Relaxed structures: SnNBr

In a sheet of SnNBr, every Sn atom was replaced by Ge, Zr or Hf. Each began in the structure of SnNBr, and the atoms and the in-plane lattice relaxed within its symmetry.

A sheet of SnNBr, relaxed in PBE (VASP):
6
Lattice="4.1952 0 0 0 3.6069 0 0 0 18.7126" pbc="T T F"
Br 0 0 6.362
Sn 0 1.803 8.45
N 2.098 1.803 8.951
N 0 0 9.761
Sn 2.098 0 10.263
Br 2.098 1.803 12.351

A sheet of ZrNBr, relaxed in PBE (VASP):
6
Lattice="4.1387 0 0 0 3.6261 0 0 0 19.0581" pbc="T T F"
Br 0 0 6.543
Zr 0 1.813 8.647
N 2.069 1.813 9.249
N 0 0 9.809
Zr 2.069 0 10.411
Br 2.069 1.813 12.515

A sheet of HfNBr, relaxed in PBE (VASP):
6
Lattice="4.1286 0 0 0 3.5747 0 0 0 19.0321" pbc="T T F"
Br 0 0 6.567
Hf 0 1.787 8.657
N 2.064 1.787 9.211
N 0 0 9.821
Hf 2.064 0 10.375
Br 2.064 1.787 12.465

A sheet of GeNBr, held on the lattice of SnNBr, relaxed in PBE (VASP):
6
Lattice="4.1952 0 0 0 3.6069 0 0 0 18.7126" pbc="T T F"
Br 0 0 6.621
Ge 0 1.803 8.596
N 2.098 1.803 9.002
N 0 0 9.711
Ge 2.098 0 10.116
Br 2.098 1.803 12.092
